Relaxed structures from a DFT study of interstitial C in La2O3 (P-3m1)

They can include metastable forms and reference structures, such as a clean host or a free molecule. Learned potentials proposed many of the starting structures, and made any amorphous part.

A periodic cell (CLa24O36, charge -2), relaxed in r2SCAN:
61
Lattice="7.8705 0 -6.1266 -3.9353 6.8161 -6.1266 3.9353 6.8161 6.1266" pbc="T T T"
O 3.923 9.104 -8.253
O 1.972 5.699 -8.219
O 5.947 5.72 -8.178
La 3.93 4.508 -7.558
La 1.951 7.968 -7.597
La 5.922 8.008 -7.601
O 1.948 3.419 -6.115
O 5.859 3.389 -6.098
O 3.933 6.857 -6.071
O 5.878 10.218 -6.138
O 0.009 6.827 -6.045
O 8.066 12.55 -5.755
La 5.873 5.702 -4.655
La 3.942 2.261 -4.606
La 7.817 2.272 -4.611
La 1.988 5.722 -4.624
La -0.021 9.094 -4.646
La 3.958 9.118 -4.642
La 7.879 9.139 -4.59
La 5.982 12.509 -4.616
La -1.867 5.7 -4.484
O 3.923 4.543 -3.965
O 7.807 4.561 -4.032
O 1.963 7.998 -3.978
O 5.911 7.956 -3.987
O 3.966 11.365 -3.965
O 0.084 4.573 -3.911
O -1.979 7.997 -3.9
O 5.863 1.154 -3.838
O 7.944 11.252 -3.69
O 0.01 2.373 -2.259
O 9.723 5.64 -2.335
O 1.99 5.732 -2.162
O 5.873 5.681 -2.209
O 0.001 9.11 -2.219
O 3.95 9.107 -2.221
O 2.01 12.482 -2.236
O 3.936 2.312 -2.148
O 7.785 9.052 -2.138
La 9.859 7.977 -1.557
La -0.061 11.443 -1.64
La 1.897 1.147 -1.547
La 0.047 4.556 -1.476
La 3.924 4.562 -1.495
La 7.847 4.572 -1.537
La 5.877 7.942 -1.506
La 1.976 8.023 -1.501
La 3.935 11.362 -1.518
C 11.603 6.983 -0.249
O 1.929 3.452 -0.053
O 3.944 6.875 -0.064
O 5.925 3.434 -0.023
O 7.789 6.773 0.012
O 0.026 6.877 -0.001
O 2.136 10.132 -0.004
La 1.916 5.712 1.443
La 5.956 5.689 1.472
La 3.939 9.123 1.471
O 3.921 4.574 2.012
O 1.962 7.972 2.101
O 5.912 7.956 2.135

A periodic cell (CLa48O72, charge -1, atomic moments summing to 0.6 μB), relaxed in r2SCAN:
121
Lattice="-11.8058 -6.8161 0 0 -13.6322 0 -7.8705 0 12.2532" pbc="T T T"
O -5.936 -17.007 0.008
O -11.801 -13.609 0.024
O -7.843 -13.621 0.03
O -9.84 -10.197 0.018
O -5.872 -10.227 0.01
O -1.991 -10.248 0.015
O -3.945 -6.824 0.013
O -1.979 -3.372 0.017
La -11.891 -18.144 1.429
La -9.848 -14.758 1.497
La -5.923 -14.768 1.514
La -7.863 -11.373 1.49
La -3.954 -11.353 1.504
La -11.802 -11.347 1.51
La -9.841 -7.967 1.486
La -5.892 -7.951 1.489
La -1.98 -7.924 1.5
La -7.884 -4.535 1.486
La -3.931 -4.52 1.485
La -1.976 -1.142 1.498
O -9.907 -5.654 2.042
O -11.819 -15.875 2.121
O -2.006 -12.514 2.137
O -7.867 -9.102 2.124
O -5.897 -5.659 2.115
O -7.888 -15.907 2.172
O -9.842 -12.484 2.157
O -5.905 -12.506 2.173
O -11.807 -9.079 2.176
O -3.924 -9.087 2.159
O -1.966 -5.655 2.156
O -3.956 -2.262 2.163
O -11.948 -18.098 3.851
O -9.848 -14.756 3.932
O -13.795 -14.734 3.939
O -7.873 -11.399 3.934
O -3.968 -11.35 3.948
O -13.787 -7.959 3.939
O -5.886 -7.951 3.898
O -9.831 -7.928 3.924
O -7.903 -4.56 3.919
O -3.906 -4.517 3.93
O -5.925 -14.785 3.968
O -11.795 -11.339 3.964
La -10.014 -5.587 4.442
La -13.82 -19.311 4.611
La -11.836 -15.87 4.606
La -7.899 -15.923 4.612
La -13.767 -12.474 4.618
La -9.839 -12.499 4.614
La -5.913 -12.509 4.625
La -11.8 -9.054 4.614
La -7.853 -9.135 4.57
La -3.943 -9.082 4.609
La -5.861 -5.659 4.564
La -3.939 -2.263 4.616
O -13.807 -17.019 6.114
O -9.968 -16.947 6.074
O -15.703 -13.611 6.13
O -11.813 -13.624 6.112
O -7.881 -13.641 6.12
O -3.947 -13.631 6.113
O -5.897 -10.259 6.12
O -13.767 -10.211 6.125
O -9.816 -10.231 6.142
O -11.944 -6.769 6.066
O -5.897 -3.415 6.131
C -7.613 -6.962 6.239
O -8.798 -6.276 6.258
La -15.744 -18.179 7.645
La -13.78 -14.764 7.636
La -9.856 -14.78 7.621
La -11.803 -11.348 7.628
La -13.768 -7.941 7.632
La -5.915 -1.142 7.636
La -15.743 -11.36 7.664
La -7.87 -11.354 7.665
La -9.792 -7.976 7.679
La -5.876 -7.958 7.692
La -11.791 -4.553 7.663
La -7.828 -4.563 7.679
O -15.7 -15.935 8.324
O -11.826 -15.907 8.306
O -13.766 -12.486 8.297
O -9.844 -12.498 8.289
O -5.908 -12.505 8.306
O -15.745 -9.077 8.297
O -11.806 -9.079 8.288
O -13.781 -5.674 8.313
O -7.883 -2.266 8.283
O -7.85 -9.152 8.443
O -5.842 -5.649 8.441
O -9.895 -5.647 8.472
O -15.754 -18.188 10.102
O -13.782 -14.752 10.083
O -9.858 -14.777 10.063
O -11.802 -11.352 10.069
O -7.879 -11.4 10.138
O -15.705 -11.33 10.131
O -17.715 -7.956 10.084
O -13.768 -7.952 10.089
O -9.835 -7.968 10.142
O -11.851 -4.52 10.145
O -7.86 -4.526 10.137
O -17.686 -14.762 10.156
La -11.826 -15.889 10.747
La -13.76 -12.492 10.747
La -9.856 -12.519 10.735
La -15.739 -9.072 10.749
La -11.801 -9.09 10.746
La -7.888 -2.259 10.742
La -17.714 -19.323 10.76
La -15.733 -15.911 10.762
La -17.695 -12.479 10.792
La -7.853 -9.094 10.787
La -13.786 -5.683 10.755
La -9.847 -5.67 10.783
O -17.699 -17.025 12.242
O -11.825 -13.631 12.23
O -15.746 -6.826 12.244
O -7.922 -0.044 12.228

A periodic cell (CLa24O36, charge -1, atomic moments summing to 0.6 μB), relaxed in r2SCAN:
61
Lattice="7.8705 0 -6.1266 -3.9353 6.8161 -6.1266 3.9353 6.8161 6.1266" pbc="T T T"
O 1.949 5.668 -8.285
O 3.963 9.073 -8.256
O 5.948 5.672 -8.138
La 3.913 4.54 -7.607
La 1.973 7.926 -7.602
La 5.971 7.968 -7.576
O 5.721 3.357 -6.177
O 0.065 6.79 -6.097
O 3.853 6.791 -6.099
O 5.937 10.322 -6.115
C -3.508 6.609 -5.786
La 5.881 5.655 -4.668
La 7.822 9.137 -4.697
La 7.911 2.147 -4.587
La 3.96 2.258 -4.633
La 1.995 5.689 -4.586
La 0.023 9.115 -4.579
La 3.905 9.103 -4.637
La 5.935 12.463 -4.562
La -1.841 5.649 -4.466
O 7.832 4.484 -4.059
O 5.866 7.931 -4.067
O 3.943 11.363 -3.987
O 5.901 1.12 -3.896
O 3.935 4.528 -3.933
O 1.962 7.962 -3.911
O 7.912 11.319 -3.875
O 0.138 4.495 -3.822
O -1.828 8.011 -3.773
O 9.732 5.668 -2.334
O 7.706 9.122 -2.286
O 1.984 12.502 -2.276
O -0.019 2.244 -2.159
O 3.95 2.265 -2.151
O 5.905 5.664 -2.231
O 3.936 9.1 -2.226
O 2.006 5.692 -2.081
O 0.061 9.186 -2.069
La 9.652 8.03 -1.677
La 7.863 4.548 -1.559
La 2.008 1.131 -1.529
La 3.96 4.527 -1.498
La 5.854 7.933 -1.535
La 1.996 7.987 -1.459
La 3.908 11.356 -1.496
La -0.022 11.479 -1.534
La 0.049 4.488 -1.44
O 11.146 6.993 -0.32
O 7.783 6.869 -0.08
O 1.987 3.337 -0.02
O 5.917 3.412 -0.005
O 0.018 6.83 0
O 3.999 6.859 -0.031
O 2.166 10.222 0.014
O 5.88 10.218 0.009
La 1.921 5.681 1.448
La 5.92 5.704 1.463
La 3.964 9.097 1.511
O 3.922 4.581 2.107
O 1.918 7.981 2.057
O 5.933 7.96 2.171

A periodic cell (CLa24O36, charge +4), relaxed in HSE06:
61
Lattice="7.8705 0 -6.1266 -3.9353 6.8161 -6.1266 3.9353 6.8161 6.1266" pbc="T T T"
O 5.521 7.118 -9.669
O 4.543 5.102 -9.649
C 5.253 6.012 -9.084
O 2.089 5.598 -8.4
O 4.027 9.178 -8.248
O 5.731 5.794 -7.909
La 2.036 7.93 -7.656
La 5.944 8.234 -7.269
La 3.716 4.44 -7.177
O 5.999 3.337 -6.095
O 0.043 6.872 -6.129
O 3.745 6.887 -6.071
O 7.861 7.077 -6.059
O 1.861 10.158 -6.058
O 6.204 10.356 -6.089
La -1.801 5.566 -5.491
La 0.052 9.155 -4.741
La 5.935 12.573 -4.718
La 3.99 2.208 -4.558
La 7.838 2.322 -4.607
La 5.878 5.722 -4.586
La 3.8 9.049 -4.607
La 1.831 5.724 -4.52
La 7.899 9.123 -4.516
O 3.882 4.549 -4.077
O 3.971 11.373 -4.087
O -0.228 4.641 -3.954
O 7.833 4.588 -4.003
O 5.867 7.999 -4.016
O 5.955 1.141 -3.929
O 1.883 7.951 -3.891
O -0.204 9.084 -2.356
O -0.011 2.316 -2.255
O 9.788 5.715 -2.255
O 3.961 2.293 -2.197
O 5.858 5.697 -2.177
O 3.861 9.078 -2.236
O 1.89 5.612 -2.084
O 7.797 9.194 -2.117
O 2.018 12.478 -2.09
La 4.064 11.32 -1.761
La 1.945 1.216 -1.655
La -0.086 11.368 -1.701
La 3.923 4.553 -1.569
La 7.852 4.634 -1.57
La -0.038 4.456 -1.521
La 1.863 7.972 -1.51
La 5.797 7.976 -1.548
La 9.818 7.978 -1.521
O 3.89 6.915 -0.052
O 5.731 10.276 -0.083
O 8.009 6.8 0.04
O 1.814 10.157 -0.004
O 1.872 3.131 0.067
La 5.902 5.696 1.464
La 1.932 5.765 1.469
La 3.888 9.106 1.464
O 3.915 4.604 2.041
O 5.895 7.963 2.087
O 1.935 7.985 2.201
O 3.931 6.766 6.062

A periodic cell (CLa24O36, charge +3, net moment 1 μB), relaxed in HSE06:
61
Lattice="7.8705 0 -6.1266 -3.9353 6.8161 -6.1266 3.9353 6.8161 6.1266" pbc="T T T"
O 4.402 5.1 -9.763
O 5.408 7.214 -9.769
C 4.957 6.145 -9.07
O 1.994 5.625 -8.362
O 3.996 9.201 -8.225
O 5.812 5.75 -8.079
La 2.042 7.93 -7.662
La 5.909 8.137 -7.354
La 3.773 4.511 -7.293
O 5.979 3.356 -6.106
O 0.032 6.89 -6.086
O 7.843 7.041 -6.072
O 6.176 10.323 -6.08
O 3.807 6.875 -6.046
O 1.869 10.174 -6.036
La -1.798 5.576 -5.348
La 0.055 9.147 -4.726
La 5.941 12.559 -4.678
La 3.983 2.23 -4.575
La 7.849 2.321 -4.603
La 5.89 5.719 -4.581
La 3.842 9.053 -4.593
La 1.887 5.716 -4.533
La 7.9 9.116 -4.547
O 3.965 11.365 -4.053
O -0.137 4.589 -4.013
O 3.905 4.553 -4.028
O 7.841 4.589 -3.99
O 5.887 7.993 -3.98
O 5.945 1.144 -3.936
O 1.912 7.95 -3.894
O 0.002 2.305 -2.26
O 9.8 5.708 -2.255
O -0.187 9.069 -2.346
O 3.962 2.288 -2.19
O 5.875 5.705 -2.16
O 3.877 9.073 -2.206
O 7.822 9.209 -2.157
O 1.898 5.614 -2.09
O 2.005 12.483 -2.083
La 4.024 11.316 -1.702
La -0.08 11.363 -1.655
La 1.95 1.201 -1.616
La -0.066 4.472 -1.569
La 3.938 4.555 -1.552
La 7.868 4.636 -1.543
La 1.866 7.963 -1.511
La 5.849 7.992 -1.531
La 9.832 7.972 -1.528
O 5.812 10.266 -0.081
O 7.995 6.819 0.019
O 3.904 6.885 -0.028
O 1.821 10.167 -0.003
O 1.902 3.118 0.1
La 1.944 5.744 1.473
La 5.907 5.689 1.482
La 3.917 9.077 1.457
O 3.929 4.596 2.081
O 5.909 7.956 2.114
O 1.946 7.976 2.179
O 3.879 6.776 6.011

A periodic cell (CLa24O36, charge +2), relaxed in HSE06:
61
Lattice="7.8705 0 -6.1266 -3.9353 6.8161 -6.1266 3.9353 6.8161 6.1266" pbc="T T T"
O 4.212 9.009 -8.585
O 5.804 5.72 -8.29
O 1.922 5.787 -8.239
La 2.179 8.065 -7.794
La 3.814 4.562 -7.527
La 5.932 7.963 -7.392
O 0.415 7.361 -6.258
O 3.959 6.976 -6.15
O 1.927 3.555 -6.09
O 7.82 6.864 -6.091
O 5.767 10.12 -6.11
O 2.041 10.208 -6.055
O 5.984 3.455 -6.003
O 7.703 13.419 -6.015
C -0.504 6.729 -5.65
O -1.387 7.508 -5.047
La 7.866 2.337 -4.781
La 3.978 2.331 -4.618
La 0.222 9.373 -4.585
La 5.839 12.513 -4.574
La -2.22 5.286 -4.496
La 1.942 5.638 -4.494
La 5.921 5.656 -4.533
La 7.817 8.975 -4.457
La 3.925 9.077 -4.515
O 5.956 1.214 -4.034
O 7.883 4.534 -3.974
O 3.91 4.606 -3.946
O 1.952 7.939 -3.868
O -0.062 4.463 -3.849
O 5.863 7.907 -3.836
O 7.633 11.188 -3.772
O 3.905 11.338 -3.844
O 3.994 2.341 -2.239
O 9.825 5.644 -2.155
O -0.085 9.116 -2.23
O 5.931 5.634 -2.113
O 1.926 5.663 -2.114
O -0.023 2.262 -2.036
O 7.853 9.045 -1.97
O 3.89 9.095 -2.041
O 2.029 12.621 -2.042
La 1.992 1.29 -1.59
La 7.926 4.488 -1.526
La -0.082 4.588 -1.494
La 3.932 4.587 -1.49
La 1.899 7.953 -1.479
La 3.953 11.339 -1.48
La 0.008 11.419 -1.472
La 5.854 7.908 -1.432
La 9.807 7.88 -1.445
O 3.918 6.83 0.026
O 2.069 3.47 0.094
O 7.875 6.719 0.085
O 1.809 10.163 0.14
La 1.991 5.683 1.538
La 6.005 5.771 1.573
La 3.889 9.057 1.555
O 4.024 4.71 2.249
O 5.908 8.05 2.152
O 1.956 7.937 2.269

A periodic cell (CLa24O36, charge +1, net moment 1 μB), relaxed in HSE06:
61
Lattice="7.8705 0 -6.1266 -3.9353 6.8161 -6.1266 3.9353 6.8161 6.1266" pbc="T T T"
O 4.218 9.004 -8.569
O 5.823 5.722 -8.262
O 1.931 5.782 -8.226
La 2.157 8.069 -7.764
La 3.826 4.566 -7.52
La 5.942 7.952 -7.384
O 0.441 7.385 -6.269
O 1.916 3.541 -6.093
O 7.83 6.882 -6.052
O 3.985 6.995 -6.144
O 5.8 10.123 -6.099
O 2.088 10.191 -6.062
O 5.982 3.453 -6.003
O 7.675 13.372 -6.048
C -0.533 6.738 -5.609
O -1.51 7.653 -5.088
La 7.897 2.316 -4.767
La 3.97 2.35 -4.612
La 0.218 9.302 -4.595
La 5.854 12.505 -4.567
La -2.168 5.347 -4.486
La 1.854 5.698 -4.526
La 5.908 5.661 -4.531
La 7.842 9.004 -4.454
La 3.948 9.083 -4.515
O 5.958 1.21 -4.033
O 7.864 4.522 -3.964
O 3.874 4.633 -3.974
O -0.061 4.4 -3.819
O 5.887 7.916 -3.814
O 1.991 7.975 -3.839
O 7.662 11.21 -3.756
O 3.924 11.341 -3.844
O 3.988 2.374 -2.251
O 9.813 5.631 -2.175
O -0.084 9.097 -2.233
O 5.909 5.635 -2.11
O 1.891 5.706 -2.143
O 1.994 12.555 -2.149
O 0.026 2.201 -1.997
O 7.862 9.049 -1.954
O 3.911 9.115 -2.031
La 2.049 1.188 -1.538
La -0.053 4.542 -1.467
La 7.91 4.488 -1.522
La 3.875 4.606 -1.514
La 1.915 7.978 -1.457
La -0.003 11.397 -1.484
La 3.94 11.361 -1.465
La 5.861 7.917 -1.415
La 9.825 7.862 -1.428
O 1.994 3.585 0.03
O 3.887 6.841 0.002
O 7.898 6.685 0.053
O 1.804 10.186 0.13
La 1.974 5.678 1.527
La 5.992 5.723 1.541
La 3.923 9.03 1.584
O 5.94 8.003 2.134
O 3.996 4.665 2.201
O 1.965 7.945 2.284

A periodic cell (CLa24O36, net moment 2 μB), relaxed in HSE06:
61
Lattice="7.8705 0 -6.1266 -3.9353 6.8161 -6.1266 3.9353 6.8161 6.1266" pbc="T T T"
O 3.946 6.831 -12.217
O 1.999 5.672 -8.268
O 5.889 5.699 -8.256
O 3.888 9.132 -8.308
La 1.953 7.909 -7.726
La 3.942 4.544 -7.608
La 5.825 7.964 -7.568
O 5.932 3.438 -6.086
O 1.969 3.459 -6.099
O 0.005 6.842 -6.074
O 7.879 6.82 -6.086
O 3.957 6.876 -6.129
O 5.895 10.25 -6.053
C 2.286 10.417 -5.916
La 3.92 2.318 -4.639
La 7.847 2.297 -4.606
La -1.99 5.704 -4.582
La 5.947 5.679 -4.598
La 1.944 5.761 -4.624
La 7.894 9.084 -4.574
La 5.911 12.473 -4.599
La -0.084 9.055 -4.45
La 4.033 9.095 -4.462
O 5.894 1.12 -3.991
O -0.015 4.583 -3.951
O 3.915 4.613 -4.001
O 7.933 4.577 -3.967
O 5.97 7.928 -3.878
O -2.033 7.951 -3.882
O 1.977 8.017 -3.893
O 7.882 11.35 -3.924
O 3.984 11.389 -3.809
O 3.881 2.277 -2.323
O -0.001 2.314 -2.152
O 5.911 5.643 -2.178
O 1.913 5.731 -2.196
O 9.919 5.723 -2.158
O -0.044 9.095 -2.058
O 3.978 9.077 -2.061
O 7.891 9.086 -2.106
O 1.996 12.558 -2.083
La 3.851 4.61 -1.603
La 7.968 4.61 -1.553
La 1.986 1.217 -1.489
La -0.015 4.583 -1.492
La 5.936 7.902 -1.45
La 1.962 7.975 -1.461
La 9.874 7.972 -1.49
La 0.048 11.386 -1.462
La 3.964 11.368 -1.436
O 5.156 3.01 -0.24
O 1.945 3.419 -0.015
O 3.88 6.773 -0.025
O 7.873 6.804 0.004
O 1.966 10.248 0.024
La 2.039 5.699 1.515
La 3.929 9.149 1.536
La 5.961 5.759 1.657
O 3.986 4.546 2.23
O 1.989 7.973 2.187
O 5.865 8.013 2.152

A periodic cell (CLa24O36, charge -1, net moment 1 μB), relaxed in HSE06:
61
Lattice="7.8705 0 -6.1266 -3.9353 6.8161 -6.1266 3.9353 6.8161 6.1266" pbc="T T T"
O 2.047 5.674 -8.372
O 5.939 5.669 -8.264
O 3.993 9.116 -8.251
La 2.059 7.956 -7.687
La 3.984 4.532 -7.65
La 5.968 7.949 -7.595
O 2.06 3.425 -6.158
O 5.896 3.413 -6.12
O 4.01 6.815 -6.097
O 1.991 10.209 -6.101
O 5.989 10.234 -6.121
C 0.307 6.674 -6.019
O -0.873 7.358 -5.983
La 4.01 2.275 -4.633
La 7.973 2.256 -4.593
La -1.871 5.654 -4.58
La 2.044 5.658 -4.58
La 5.952 5.656 -4.599
La 0.105 9.047 -4.564
La 3.982 9.046 -4.597
La 7.909 9.079 -4.619
La 5.983 12.487 -4.646
O 5.976 1.143 -3.994
O 5.958 7.931 -3.95
O 3.99 11.334 -4.018
O 7.939 11.338 -3.978
O 4.031 4.505 -3.918
O 7.907 4.524 -3.939
O 0.068 4.499 -3.841
O -1.952 7.98 -3.775
O 2.085 7.962 -3.812
O 3.962 2.232 -2.204
O -0.074 2.282 -2.224
O 9.888 5.652 -2.195
O 7.906 9.077 -2.189
O 2.031 12.503 -2.218
O 2.033 5.655 -2.13
O 5.956 5.662 -2.144
O 0.093 9.095 -2.099
O 4.031 9.057 -2.135
La 1.871 1.198 -1.693
La 4.028 11.322 -1.574
La 0.035 4.544 -1.478
La 3.979 4.51 -1.501
La 7.93 4.542 -1.503
La 2.047 7.913 -1.473
La 5.968 7.927 -1.492
La 9.852 7.919 -1.522
La 0.066 11.369 -1.519
O 11.734 6.813 -0.059
O 1.897 3.466 -0.01
O 0.039 6.777 0.011
O 3.973 6.751 -0.024
O 7.939 6.805 -0.04
O 2.076 10.23 0.043
La 2.008 5.645 1.5
La 5.942 5.649 1.486
La 3.922 9.133 1.471
O 5.909 7.962 2.039
O 1.993 7.922 2.123
O 3.986 4.53 2.169

A periodic cell (CLa24O36, charge -2), relaxed in HSE06:
61
Lattice="7.8705 0 -6.1266 -3.9353 6.8161 -6.1266 3.9353 6.8161 6.1266" pbc="T T T"
O 1.981 5.674 -8.296
O 3.96 9.074 -8.243
O 5.935 5.69 -8.115
La 3.914 4.517 -7.6
La 1.969 7.918 -7.622
La 5.967 7.982 -7.588
O 5.706 3.357 -6.173
O 0.13 6.812 -6.108
O 3.839 6.805 -6.072
O 5.979 10.299 -6.108
C -3.533 6.602 -5.737
La 5.872 5.638 -4.669
La 7.824 9.107 -4.654
La 7.92 2.106 -4.613
La 3.95 2.244 -4.612
La 1.978 5.718 -4.586
La 0.022 9.128 -4.556
La 3.916 9.112 -4.628
La 6.066 12.472 -4.606
La -1.906 5.678 -4.514
O 7.83 4.49 -4.066
O 5.86 7.91 -4.07
O 3.967 11.36 -3.993
O 5.886 1.129 -3.898
O 3.917 4.518 -3.949
O 1.963 7.985 -3.904
O 0.127 4.52 -3.846
O -1.816 8.035 -3.752
O 7.94 11.23 -3.789
O 5.89 5.64 -2.251
O 9.739 5.649 -2.324
O 2.001 12.504 -2.259
O -0.023 2.288 -2.188
O 3.944 9.103 -2.232
O 7.689 9.075 -2.248
O 3.934 2.26 -2.149
O 2.002 5.701 -2.102
O 0.072 9.197 -2.06
La 9.653 8.021 -1.662
La 7.853 4.54 -1.584
La 1.965 1.126 -1.504
La 0.035 4.517 -1.484
La 3.939 4.519 -1.516
La 5.844 7.906 -1.537
La 2.002 7.997 -1.465
La 3.939 11.362 -1.53
La -0.01 11.487 -1.508
O 11.107 7.073 -0.312
O 3.983 6.841 -0.068
O 7.716 6.848 -0.104
O 1.998 3.362 -0.017
O 5.917 3.431 -0.004
O 0.039 6.83 -0.001
O 2.173 10.195 -0.01
O 5.86 10.222 -0.004
La 1.929 5.668 1.463
La 5.947 5.696 1.482
La 3.96 9.125 1.517
O 3.937 4.589 2.112
O 1.935 7.971 2.069
O 5.91 7.956 2.157

A periodic cell (CLa24O36, charge +4), relaxed in DD-RSH-CAM:
61
Lattice="7.8705 0 -6.1266 -3.9353 6.8161 -6.1266 3.9353 6.8161 6.1266" pbc="T T T"
O 5.517 7.107 -9.655
O 4.551 5.118 -9.635
C 5.252 6.015 -9.076
O 2.078 5.594 -8.409
O 4.023 9.184 -8.251
O 5.727 5.798 -7.915
La 2.041 7.921 -7.658
La 5.949 8.236 -7.281
La 3.707 4.447 -7.196
O 5.996 3.337 -6.101
O 0.034 6.871 -6.114
O 3.732 6.889 -6.069
O 7.856 7.093 -6.054
O 6.218 10.338 -6.094
O 1.854 10.152 -6.047
La -1.806 5.567 -5.483
La 0.053 9.17 -4.744
La 5.926 12.564 -4.724
La 3.994 2.205 -4.555
La 7.824 2.341 -4.609
La 5.872 5.722 -4.585
La 3.794 9.038 -4.6
La 1.83 5.733 -4.51
La 7.9 9.096 -4.526
O 3.879 4.545 -4.081
O 3.962 11.364 -4.084
O -0.221 4.637 -3.959
O 7.832 4.604 -4.007
O 5.86 7.994 -4.01
O 5.951 1.131 -3.928
O 1.876 7.953 -3.885
O -0.205 9.093 -2.36
O -0.003 2.3 -2.259
O 9.793 5.711 -2.261
O 3.957 2.29 -2.2
O 5.861 5.704 -2.18
O 3.86 9.085 -2.236
O 1.889 5.607 -2.078
O 7.799 9.199 -2.126
O 2.015 12.482 -2.07
La 4.055 11.325 -1.764
La -0.084 11.371 -1.695
La 1.949 1.213 -1.645
La 3.931 4.555 -1.578
La 7.856 4.641 -1.582
La -0.044 4.439 -1.55
La 1.858 7.975 -1.511
La 5.792 7.985 -1.55
La 9.82 7.975 -1.531
O 3.897 6.926 -0.055
O 5.742 10.288 -0.098
O -0.011 13.566 -0.056
O 8.029 6.797 0.044
O 1.819 10.162 0.009
O 1.869 3.101 0.075
La 5.908 5.7 1.467
La 1.937 5.771 1.471
La 3.905 9.108 1.464
O 3.92 4.62 2.049
O 5.905 7.962 2.1
O 1.952 7.988 2.197

A periodic cell (CLa24O36, charge +3, net moment 1 μB), relaxed in DD-RSH-CAM:
61
Lattice="7.8705 0 -6.1266 -3.9353 6.8161 -6.1266 3.9353 6.8161 6.1266" pbc="T T T"
O 5.41 7.216 -9.758
O 4.401 5.132 -9.748
C 4.952 6.164 -9.06
O 1.995 5.627 -8.36
O 3.995 9.206 -8.224
O 5.798 5.765 -8.082
La 2.048 7.927 -7.668
La 5.919 8.155 -7.362
La 3.766 4.497 -7.302
O 5.981 3.363 -6.111
O 0.03 6.887 -6.082
O 7.84 7.059 -6.069
O 6.186 10.318 -6.081
O 3.796 6.877 -6.049
O 1.86 10.168 -6.031
La -1.797 5.577 -5.347
La 0.061 9.144 -4.731
La 5.938 12.567 -4.672
La 3.982 2.231 -4.567
La 7.846 2.325 -4.599
La 5.886 5.722 -4.582
La 3.839 9.044 -4.589
La 7.902 9.104 -4.553
La 1.891 5.719 -4.53
O 3.962 11.359 -4.056
O -0.136 4.585 -4.01
O 3.908 4.553 -4.02
O 7.844 4.595 -3.996
O 5.878 7.989 -3.978
O 5.942 1.146 -3.932
O 1.918 7.943 -3.884
O -0.002 2.31 -2.257
O 9.794 5.705 -2.261
O -0.174 9.065 -2.346
O 3.968 2.292 -2.19
O 5.875 5.699 -2.166
O 3.876 9.071 -2.21
O 7.82 9.202 -2.162
O 1.892 5.607 -2.083
O 2.013 12.481 -2.069
La 4.03 11.31 -1.712
La -0.082 11.363 -1.66
La 1.952 1.205 -1.621
La -0.077 4.473 -1.588
La 3.941 4.557 -1.561
La 7.868 4.644 -1.557
La 1.87 7.958 -1.514
La 5.84 7.989 -1.543
La 9.833 7.969 -1.531
O 5.824 10.261 -0.089
O 8.002 6.82 0.02
O 3.905 6.884 -0.03
O 1.822 10.166 0
O 1.906 3.088 0.121
La 1.947 5.747 1.485
La 5.909 5.688 1.486
La 3.916 9.07 1.464
O 3.927 4.607 2.077
O 5.91 7.954 2.111
O 1.958 7.967 2.182
O 3.865 6.771 6.008

A periodic cell (CLa24O36, charge +2), relaxed in DD-RSH-CAM:
61
Lattice="7.8705 0 -6.1266 -3.9353 6.8161 -6.1266 3.9353 6.8161 6.1266" pbc="T T T"
O 4.2 9.019 -8.588
O 5.802 5.721 -8.298
O 1.928 5.785 -8.244
La 2.181 8.061 -7.792
La 3.813 4.56 -7.543
La 5.925 7.971 -7.386
O 0.422 7.355 -6.258
O 3.971 6.977 -6.153
O 1.937 3.571 -6.093
O 7.808 6.87 -6.096
O 5.759 10.107 -6.114
O 2.036 10.198 -6.054
O 5.99 3.458 -5.99
O 7.7 13.401 -6.006
C -0.489 6.728 -5.666
O -1.363 7.491 -5.07
La 7.838 2.366 -4.781
La 3.975 2.336 -4.607
La 0.232 9.37 -4.588
La 5.84 12.513 -4.569
La -2.214 5.282 -4.504
La 1.942 5.634 -4.488
La 5.917 5.66 -4.525
La 7.817 8.98 -4.455
La 3.929 9.074 -4.518
O 5.949 1.213 -4.028
O 7.883 4.548 -3.967
O 3.908 4.608 -3.938
O 1.955 7.935 -3.865
O -0.06 4.457 -3.845
O 5.866 7.906 -3.824
O 7.64 11.19 -3.776
O 3.902 11.338 -3.843
O 3.991 2.343 -2.236
O 9.83 5.642 -2.155
O -0.081 9.117 -2.232
O 5.929 5.635 -2.11
O 1.919 5.665 -2.111
O 2.03 12.623 -2.051
O -0.025 2.257 -2.035
O 7.855 9.041 -1.973
O 3.895 9.099 -2.043
La 1.993 1.294 -1.596
La 7.928 4.488 -1.526
La -0.092 4.589 -1.501
La 3.927 4.59 -1.492
La 1.901 7.957 -1.484
La 3.959 11.341 -1.486
La 0.014 11.419 -1.478
La 5.851 7.902 -1.428
La 9.808 7.876 -1.446
O 3.912 6.835 0.022
O 2.061 3.465 0.101
O 7.879 6.719 0.089
O 1.804 10.168 0.151
La 1.999 5.679 1.543
La 6.003 5.774 1.575
La 3.882 9.052 1.561
O 4.024 4.706 2.248
O 5.907 8.052 2.153
O 1.951 7.931 2.276
